Relaxed structures: SrAg2SiS3Se

In SrAg2SiS3Se, every Ag atom was replaced by Na, K, Cu or Au. Each began in the structure of SrAg2SiS3Se, and the atoms and the lattice relaxed within its symmetry.

SrAg2SiS3Se (P1), relaxed in PBEsol:
8
Lattice="6.0895 0.0173 0.0428 -2.3898 5.624 -0.0551 -1.3337 -3.0669 5.1147" pbc="T T T"
Ag 0.024 -0.029 0.049
S 3.616 0.251 0.819
Si 2.81 2.228 0.883
S 0.682 2.16 1.029
Ag -0.383 4.444 1.931
Se -2.553 3.323 2.702
Sr -0.869 0.757 3.509
S 2.12 0.233 4.269

SrAg2SiS3Se (P1), relaxed in r2SCAN0+SOC:
8
Lattice="6.166 0.0278 0.0074 -2.4103 5.6893 -0.0127 -1.3859 -3.0807 5.1719" pbc="T T T"
S 3.632 0.301 0.831
Si 2.842 2.266 0.899
S 0.731 2.19 1.054
Ag -0.29 4.447 2.095
Se -2.579 3.352 2.725
Sr -0.904 0.754 3.559
S 2.095 0.251 4.357
Ag 4.699 -2.993 5.08

SrNa2SiS3Se (Cm), relaxed in r2SCAN:
{"group": "Cm", "cell": {"a": 7.434, "b": 9.387, "c": 6.387, "beta": 123.89}, "sites": [["Na", "4b", 0.2947, 0.2545, 0.9987], ["S", "2a", 0.1659, 0.5, 0.1567], ["S", "4b", 0.0059, 0.316, 0.4988], ["Se", "2a", 0.013, 0, 0.8661], ["Si", "2a", 0.1697, 0.5, 0.4932], ["Sr", "2a", 0.1669, 0, 0.4852]]}

SrNa2SiS3Se (Cm), relaxed in HSE06:
{"group": "Cm", "cell": {"a": 7.437, "b": 9.443, "c": 6.399, "beta": 123.63}, "sites": [["Na", "4b", 0.2877, 0.2556, 0.9984], ["S", "2a", 0.1729, 0.5, 0.1622], ["S", "4b", 0.0075, 0.3175, 0.4983], ["Se", "2a", 0.0132, 0, 0.8631], ["Si", "2a", 0.1724, 0.5, 0.4942], ["Sr", "2a", 0.1678, 0, 0.4833]]}

SrNa2SiS3Se (Cm), relaxed in r2SCAN0+SOC:
{"group": "Cm", "cell": {"a": 7.422, "b": 9.367, "c": 6.373, "beta": 123.96}, "sites": [["Na", "4b", 0.2237, 0.2549, 0.0013], ["S", "2a", 0.3494, 0.5, 0.8422], ["S", "4b", 0.0092, 0.1835, 0.5015], ["Se", "2a", 0.0037, 0.5, 0.1352], ["Si", "2a", 0.3456, 0.5, 0.5067], ["Sr", "2a", 0.3481, 0, 0.5141]]}

SrK2SiS3Se (P1), relaxed in r2SCAN:
8
Lattice="6.3834 0.4997 -0.259 -2.0628 5.8909 0.5426 -1.8959 -2.9833 5.3921" pbc="T T T"
S 3.62 1.006 0.781
Si 2.828 2.975 0.82
S 0.693 2.883 0.894
K -1.294 5.65 0.877
Se 3.682 4.039 2.745
Sr -1.271 0.781 3.481
K 0.535 4.211 3.72
S 1.515 1.032 4.434

SrK2SiS3Se (P1), relaxed in HSE06:
8
Lattice="6.4751 0.5348 -0.3352 -2.0678 5.8884 0.5247 -1.9971 -3.0389 5.4554" pbc="T T T"
S 3.655 1.038 0.726
S 0.731 2.908 0.836
Si 2.863 3.003 0.763
K -1.263 5.637 0.87
Se 3.718 4.048 2.681
Sr -1.326 0.74 3.499
K 0.532 4.169 3.723
S 1.448 1.001 4.44

SrK2SiS3Se (P1), relaxed in r2SCAN0+SOC:
8
Lattice="6.3742 0.5005 -0.2665 -2.059 5.8783 0.5361 -1.9 -2.9848 5.3856" pbc="T T T"
S 3.611 1.01 0.771
Si 2.824 2.971 0.811
S 0.7 2.879 0.884
K -1.289 5.638 0.873
Se 3.672 4.026 2.722
Sr -1.276 0.774 3.474
K 0.532 4.195 3.708
S 1.504 1.021 4.426

SrCu2SiS3Se (P1), relaxed in HSE06:
8
Lattice="5.9867 -0.2415 -0.1091 -2.5868 5.4411 0.0914 -1.3157 -2.7739 5.4181" pbc="T T T"
Cu 5.678 -0.279 0.291
S 3.439 0.089 0.896
Si 2.695 2.095 0.934
S 0.564 1.948 1.02
Cu -0.526 3.908 1.664
Se -2.501 3.422 2.884
Sr -0.959 0.838 3.765
S 1.987 0.444 4.648

SrCu2SiS3Se (P1), relaxed in r2SCAN0+SOC:
8
Lattice="5.9673 -0.2408 -0.064 -2.5781 5.4286 0.0526 -1.2729 -2.7864 5.3672" pbc="T T T"
Cu 5.667 -0.264 0.284
S 3.43 0.083 0.89
Si 2.691 2.081 0.938
S 0.569 1.936 1.033
Cu -0.504 3.902 1.668
Se -2.496 3.399 2.837
Sr -0.924 0.831 3.719
S 2.027 0.409 4.61

SrAu2SiS3Se (P1), relaxed in r2SCAN:
8
Lattice="6.3534 -0.3784 -0.5948 -2.8553 5.6497 0.5747 -1.7214 -2.5808 5.7139" pbc="T T T"
S 3.538 0.122 0.81
Si 2.679 2.083 0.911
S 0.527 2.082 0.997
Au 1.909 -1.092 1.949
Se -2.913 3.452 3.456
Sr -1.275 0.803 3.967
S 1.587 0.554 4.859
Au -1.67 -2.547 5.7

SrAu2SiS3Se (P1), relaxed in HSE06:
8
Lattice="6.5698 -0.4186 -0.7036 -2.9795 5.6408 0.7662 -1.8502 -2.4115 5.7253" pbc="T T T"
S 3.536 0.124 0.837
S 0.554 2.136 0.99
Si 2.713 2.091 0.968
Au 1.896 -1.089 1.964
Se -3.052 3.437 3.637
Sr -1.201 0.863 3.85
S 1.533 0.738 4.961
Au -1.807 -2.319 5.724

SrAu2SiS3Se (P1), relaxed in r2SCAN0+SOC:
8
Lattice="6.3776 -0.3921 -0.6095 -2.8781 5.6324 0.5984 -1.7342 -2.548 5.7075" pbc="T T T"
S 3.524 0.117 0.819
Si 2.676 2.072 0.917
S 0.534 2.074 0.989
Au 1.904 -1.093 1.947
Se -2.932 3.443 3.463
Sr -1.256 0.817 3.943
S 1.575 0.573 4.875
Au -1.685 -2.508 5.697

SrNa2SiS3Se (P1), held on the lattice of SrAg2SiS3Se, relaxed in PBEsol:
8
Lattice="6.09 0.0171 0.0425 -2.3902 5.6241 -0.055 -1.3339 -3.0669 5.1148" pbc="T T T"
Na -1.814 5.345 0.412
S 3.361 0.395 0.584
Si 2.571 2.387 0.642
S 0.427 2.369 0.746
Se -2.704 3.441 2.47
Na 0.499 3.793 3.023
Sr -1.099 0.831 3.247
S 1.813 0.43 4.012

SrNa2SiS3Se (P1), held on the lattice of SrAg2SiS3Se, relaxed in r2SCAN:
8
Lattice="6.1662 0.0142 0.0102 -2.423 5.6945 -0.0157 -1.3768 -3.0792 5.1901" pbc="T T T"
Na -1.954 5.462 0.373
S 3.407 0.396 0.618
Si 2.634 2.385 0.692
S 0.497 2.372 0.796
Se -2.739 3.475 2.54
Na 0.396 3.954 2.927
Sr -1.079 0.846 3.371
S 1.837 0.407 4.14
